Relaxed structures: RuPt

Biaxial strain was applied to RuPt in the (11-20) plane. Positive strain is tensile. The atoms and the rest of the lattice relaxed, so that the only stress is the imposed one.

RuPt (P-6m2), relaxed in optB88-vdW (CP2K):
{"group": "P-6m2", "cell": {"a": 2.781, "c": 4.449}, "sites": [["Pt", "1e", "2/3", "1/3", 0], ["Ru", "1b", 0, 0, 0.5]]}

RuPt (P-6m2), -3% biaxial strain in the (11-20) plane, relaxed in r2SCAN (VASP):
{"group": "Amm2", "cell": {"a": 4.273, "b": 2.872, "c": 4.628}, "sites": [["Pt", "2a", 0, 0, 0.9948], ["Ru", "2b", 0.5, 0, 0.3385]]}

RuPt (P-6m2), -3% biaxial strain in the (11-20) plane, relaxed in PBEsol (GPAW):
{"group": "Amm2", "cell": {"a": 4.253, "b": 2.848, "c": 4.597}, "sites": [["Pt", "2a", 0, 0, 0.995], ["Ru", "2b", 0.5, 0, 0.3383]]}

RuPt (P-6m2), -3% biaxial strain in the (11-20) plane, relaxed in optB88-vdW (CP2K):
{"group": "Amm2", "cell": {"a": 4.315, "b": 2.899, "c": 4.672}, "sites": [["Pt", "2a", 0, 0, 0.9948], ["Ru", "2b", 0.5, 0, 0.3385]]}

RuPt (P-6m2), -1.5% biaxial strain in the (11-20) plane, relaxed in r2SCAN (VASP):
{"group": "Amm2", "cell": {"a": 4.339, "b": 2.804, "c": 4.699}, "sites": [["Pt", "2a", 0, 0, 0.9977], ["Ru", "2b", 0.5, 0, 0.3356]]}

RuPt (P-6m2), -1.5% biaxial strain in the (11-20) plane, relaxed in PBEsol (GPAW):
{"group": "Amm2", "cell": {"a": 4.319, "b": 2.784, "c": 4.668}, "sites": [["Pt", "2a", 0, 0, 0.9978], ["Ru", "2b", 0.5, 0, 0.3356]]}

RuPt (P-6m2), -1.5% biaxial strain in the (11-20) plane, relaxed in optB88-vdW (CP2K):
{"group": "Amm2", "cell": {"a": 4.382, "b": 2.831, "c": 4.744}, "sites": [["Pt", "2a", 0, 0, 0.9977], ["Ru", "2b", 0.5, 0, 0.3356]]}

RuPt (P-6m2), +1.5% biaxial strain in the (11-20) plane, relaxed in r2SCAN (VASP):
{"group": "Amm2", "cell": {"a": 4.472, "b": 2.716, "c": 4.842}, "sites": [["Pt", "2a", 0, 0, 0.9982], ["Ru", "2b", 0.5, 0, 0.6685]]}

RuPt (P-6m2), +1.5% biaxial strain in the (11-20) plane, relaxed in PBEsol (GPAW):
{"group": "Amm2", "cell": {"a": 4.45, "b": 2.699, "c": 4.81}, "sites": [["Pt", "2a", 0, 0, 0.9982], ["Ru", "2b", 0.5, 0, 0.6685]]}

RuPt (P-6m2), +1.5% biaxial strain in the (11-20) plane, relaxed in optB88-vdW (CP2K):
{"group": "Amm2", "cell": {"a": 4.515, "b": 2.743, "c": 4.889}, "sites": [["Pt", "2a", 0, 0, 0.9981], ["Ru", "2b", 0.5, 0, 0.6685]]}

RuPt (P-6m2), +3% biaxial strain in the (11-20) plane, relaxed in r2SCAN (VASP):
{"group": "Amm2", "cell": {"a": 4.538, "b": 2.686, "c": 4.914}, "sites": [["Pt", "2a", 0, 0, 0.9966], ["Ru", "2b", 0.5, 0, 0.6701]]}

RuPt (P-6m2), +3% biaxial strain in the (11-20) plane, relaxed in PBEsol (GPAW):
{"group": "Amm2", "cell": {"a": 4.516, "b": 2.67, "c": 4.881}, "sites": [["Pt", "2a", 0, 0, 0.9966], ["Ru", "2b", 0.5, 0, 0.67]]}

RuPt (P-6m2), +3% biaxial strain in the (11-20) plane, relaxed in optB88-vdW (CP2K):
{"group": "Amm2", "cell": {"a": 4.582, "b": 2.713, "c": 4.961}, "sites": [["Pt", "2a", 0, 0, 0.9965], ["Ru", "2b", 0.5, 0, 0.6702]]}

RuPt (P-6m2), +3% biaxial strain in the (11-20) plane, other dimensions held, relaxed in r2SCAN (VASP):
{"group": "Amm2", "cell": {"a": 4.538, "b": 2.754, "c": 4.914}, "sites": [["Pt", "2a", 0, 0, 0.9983], ["Ru", "2b", 0.5, 0, 0.6684]]}

RuPt (P-6m2), +3% biaxial strain in the (11-20) plane, other dimensions held, relaxed in PBEsol (GPAW):
{"group": "Amm2", "cell": {"a": 4.516, "b": 2.736, "c": 4.881}, "sites": [["Pt", "2a", 0, 0, 0.9983], ["Ru", "2b", 0.5, 0, 0.6684]]}

RuPt (P-6m2), +3% biaxial strain in the (11-20) plane, other dimensions held, relaxed in optB88-vdW (CP2K):
{"group": "Amm2", "cell": {"a": 4.582, "b": 2.781, "c": 4.961}, "sites": [["Pt", "2a", 0, 0, 0.9983], ["Ru", "2b", 0.5, 0, 0.6684]]}
